Trigonal Ba2IrCu from first principles

Ba2IrCu was derived from Ba2PtCu (R3m) by replacing Pt by Ir.

Method
Our DFT code relaxed the cell in r2SCAN, with our DFT code's soft PAW datasets, plane waves to 500 eV, Gaussian smearing of 0.1 eV. A copy was also relaxed with PBEsol (our DFT code).

Computing times, on virtual CPUs of a shared AMD EPYC server
Method | k-points | One run
r2SCAN (our DFT code) | 9×9×9 | 1.7 min on 1 CPU
PBEsol (our DFT code) | 9×9×9 | 62 s on 1 CPU
rSCAN (GPAW) | 9×9×9 | not given
HSE06 (our DFT code) | 7×7×7 | 1.9 min on 6 CPUs
One run is the wall time to compute the 4-atom cell from scratch, at fixed geometry with those k-points, plus any analysis of its bands, orbitals and charges, which differs between methods.

The plasma energy is the unscreened one, from the bands' slopes on the Fermi surface, which was sampled on a fine grid of its own, and not on the k-mesh. It is not the plasmon's energy, which is shifted by transitions between bands. Among metals that have been measured, Drude fits to optical data mostly come within 10% of such values for simple and noble metals. They are up to about 40% lower for transition metals and their compounds, and lower still for strongly correlated ones. The mean over directions is a root mean square. Spin-orbit coupling can matter with Ir: in tests on metals with 5d elements, it lowered the plasma energy by 5% typically and 17% at most. The product ρλ of resistivity and mean free path follows from the Fermi surface alone, which was sampled on a fine grid of its own, and not on the k-mesh. It assumes one mean free path λ for all electrons, and gives neither ρ nor λ by itself. The smaller it is, the less resistivity a thin film's or wire's surfaces add. As a guide to real films it is rough: among metals that have been measured, fits to resistivity against thickness match it for some, and are larger for most, at times tenfold. The mean over directions is a harmonic one, and can be far from the value in any one direction: here the values in the basal plane and along c differ by a factor of up to 1.8. Spin-orbit coupling can matter with Ir: in tests on W and Pt, it raised ρλ by 10 to 25%.

Structure
The crystal is trigonal (R3m). Its primitive cell in extended XYZ format, in Å:
4
Lattice="2.1943 3.8007 0 -2.1943 3.8007 0 0 -2.5338 8.4851" pbc="T T T"
Cu 0 0 6.429
Ba 0 5.068 8.451
Ba 0 5.068 4.409
Ir 0 2.534 6.43

Properties
Property | r2SCAN | PBEsol
Formation energy (eV/atom) | −0.189 | −0.122
Volume per atom (Å³) | 35.38 | 33.47
Drude plasma energy (mean over directions), in eV | 2.13 | 2.05
Resistivity times mean free path, ρλ (mean over directions), in 10⁻¹⁶ Ω m² | 48.4 | 49.8

It has no band gap in r2SCAN. It has none in HSE06 either.

Stability
At 0 K, r2SCAN finds no imaginary vibration in a supercell of 256 atoms, though the machine-learned potential SevenNet-0 finds almost no stiffness against one strain.